Crystal record: W2Ru3Ag3 (Amm2)

W2Ru3Ag3 was modelled from W2Ru3Ir3 (Amm2; itself made from WRu3 by substitution) by replacing Ir by Ag.

How was it computed?
The geometry is from r2SCAN (our DFT code, 500 eV cutoff) under symmetry constraints. Values from the hybrid HSE06 (our DFT code) follow a separate relaxation.

Computing times, on virtual CPUs of a shared AMD EPYC server
Method | k-points | One run
r2SCAN (our DFT code) | 9×8×8 | 2.5 min on 1 CPU
SCAN+rVV10 (VASP) | 9×8×8 | not given
r2SCAN+SOC (our DFT code) | 9×8×8 | 3.3 min on 2 CPUs
HSE06 (our DFT code) | 7×7×7 | 76 s on 8 CPUs
PBEsol+DMFT (w2dynamics) | 8×8×8 | not given
One run is the wall time to compute the 8-atom cell from scratch, at fixed geometry with those k-points, plus any analysis of its bands, orbitals and charges, which differs between methods. DMFT's k-points and times are for primitive cells, which can have fewer atoms, and one run covers its bands and all the iterations of its loop.

The resistivity is only the part that phonons cause in a perfect, ordered crystal, by the Boltzmann equation with harmonic phonons and no thermal expansion. In tests, half of 74 compounds measured 1.1 to 2 times r2SCAN's value, or 1.2 to 2.1 times PBEsol's, in part from their defects. A quarter measured more, carbides often several times as much, and a few about a third less than was computed. Spin-orbit coupling is left out, and can matter with W: in tests with Ta, W, Re, Ir and Pt, leaving it out put the resistivity 4 to 36% low. The mean over directions is the inverse of the mean conductivity, and is near a polycrystal's value. HSE06 tends to make a metal's bands too wide and its moments too large, so a GGA is often nearer to measurement.

What does the calculation predict?
Formation energy (eV/atom): r2SCAN gives 0.473, HSE06 gives 0.501
Volume per atom (Å³): r2SCAN gives 15.41, HSE06 gives 15.44
Resistivity from phonons at 300 K (mean over directions), in μΩ cm: r2SCAN gives 73.4

It has no band gap in r2SCAN, and the states at the Fermi level are mainly Ru d and W d. It has none in HSE06 either. PBEsol in our DFT code disagrees on the resistivity from phonons at 300 K (mean over directions), giving 51.3 μΩ cm. Dynamical mean-field theory (PBEsol+DMFT in w2dynamics; U = 4.7 eV and J = 0.62 eV on Ru d) describes the paramagnet at 600 K. Such results depend on U and J. The paramagnet is a Fermi liquid. It has a mass enhancement of 1.1 and no large unscreened d moment.

What is known of its stability?
At 0 K, r2SCAN finds no imaginary vibration in a supercell of 96 atoms. In r2SCAN it is unstable against its elements.

Where are the atoms?
The crystal is orthorhombic (Amm2). Its primitive cell in fractional coordinates:
a, b, c = 4.479, 5.659, 5.659 Å; α, β, γ = 59.22°, 90°, 90°
Ru 0.5 0.8307 0.8307
Ru 0 0.1626 0.6476
Ru 0 0.6476 0.1626
W 0 0.7011 0.7011
W 0.5 0.3377 0.3377
Ag 0.5 0.8298 0.3341
Ag 0.5 0.3341 0.8298
Ag 0 0.1562 0.1562